VWC2 (P-6m2)

VWC2 was modelled from TaWN2 (P3m1; itself made from WN by substitution) by replacing N by C, then replacing Ta by V.

How was it computed?
We optimised the atoms and lattice with plane-wave PBEsol in Quantum ESPRESSO, keeping the symmetry. For comparison we relaxed it with the machine-learned potential PET-MAD-S 1.6 and r2SCAN (VASP).

Computing times, on virtual CPUs of a shared server
Method | k-points | One run
PBEsol (Quantum ESPRESSO) | 12×12×6 | 90 s on 1 CPU
r2SCAN (VASP) | 12×12×6 | not given
PET-MAD-S 1.6 | n/a | under 1 s on 1 CPU
One run is the wall time to compute the 4-atom cell from scratch, at fixed geometry with those k-points, plus any analysis of its bands, orbitals and charges, which differs between methods.

The cell's proportions changed by 48% as it relaxed. The density of states is a broadened average over interpolated bands, and can be 20% or more from the value at the Fermi level itself. The formation energy's elemental references include diamond-cubic C.

Where are the atoms?
{"space_group": "P-6m2 (No. 187)", "abc_angstrom": [3.524, 3.524, 4.161], "angles": [90, 90, 120], "sites": [["C", "1d", 0.3333, 0.6667, 0.5], ["C", "1e", 0.6667, 0.3333, 0], ["V", "1c", 0.3333, 0.6667, 0], ["W", "1f", 0.6667, 0.3333, 0.5]]}

What does the calculation predict?
Property | Method and value
Formation energy (eV/atom) | PBEsol gives −0.158, PET-MAD-S 1.6 gives −0.255, r2SCAN gives −0.235
Volume per atom (Å³) | PBEsol gives 11.19, PET-MAD-S 1.6 gives 11.39, r2SCAN gives 11.36
Bulk modulus (GPa) | PET-MAD-S 1.6 gives 255
Density of states at E_F (states/eV per atom) | PBEsol gives 0.51, r2SCAN gives 0.51
Shear modulus (GPa) | PET-MAD-S 1.6 gives 92
Debye temperature from elasticity (K) | PET-MAD-S 1.6 gives 464

It has no band gap in PBEsol, and the states at the Fermi level are mainly V d and W d.

What is known of its stability?
At 0 K, local-orbital PBE in the program CP2K finds no imaginary vibration at the zone centre.